Orthorhombic RhNi6AgAl8 from first principles

RhNi6AgAl8 was derived from PtNi6AgAl8 (Cmmm; itself made from PtNi3Al4 by substitution) by replacing Pt by Rh.

Method
The geometry is from PBEsol (VASP, 450 eV cutoff) under symmetry constraints. Values from the machine-learned potential PET-OMat-S follow a separate relaxation.

Computing times, on virtual CPUs of a shared Intel Xeon server
Method | k-points | One run
PBEsol (VASP) | 10×5×5 | 2.4 min on 4 CPUs
r2SCAN (VASP) | 10×5×5 | 4.9 min on 6 CPUs
PET-OMat-S | n/a | under 1 s on 1 CPU
One run is the wall time to compute the 16-atom cell from scratch, at fixed geometry with those k-points, plus any analysis of its bands, orbitals and charges, which differs between methods.

The properties listed below are for a state with no moment on Ni. The density of states is a broadened average over interpolated bands, and can be 20% or more from the value at the Fermi level itself.

Structure
data_RhNi6AgAl8
_symmetry_space_group_name_H-M 'Cmmm'
_symmetry_Int_Tables_number 65
_cell_length_a 5.787
_cell_length_b 23.808
_cell_length_c 2.88
_cell_angle_alpha 90
_cell_angle_beta 90
_cell_angle_gamma 90
loop_
_atom_site_label
_atom_site_fract_x
_atom_site_fract_y
_atom_site_fract_z
Al1 0.2376 0.0711 0
Al2 0.2528 0.1902 0
Ni1 0 0.1322 0.5
Ni2 0 0.2498 0.5
Ni3 0 0.3714 0.5
Ag1 0 0.5 0.5
Rh1 0 0 0.5

Properties
Method | Formation energy (eV/atom) | Volume per atom (Å³) | Bulk modulus (GPa) | Density of states within 0.4 eV of E_F (states/eV per atom)
PBEsol | −0.645 | 12.40 | n/a | 0.40
PET-OMat-S | −0.620 | 12.74 | 153 | n/a

It has no band gap in PBEsol.

Stability
At 0 K, PET-OMat-S finds no imaginary vibration in a supercell of 32 atoms.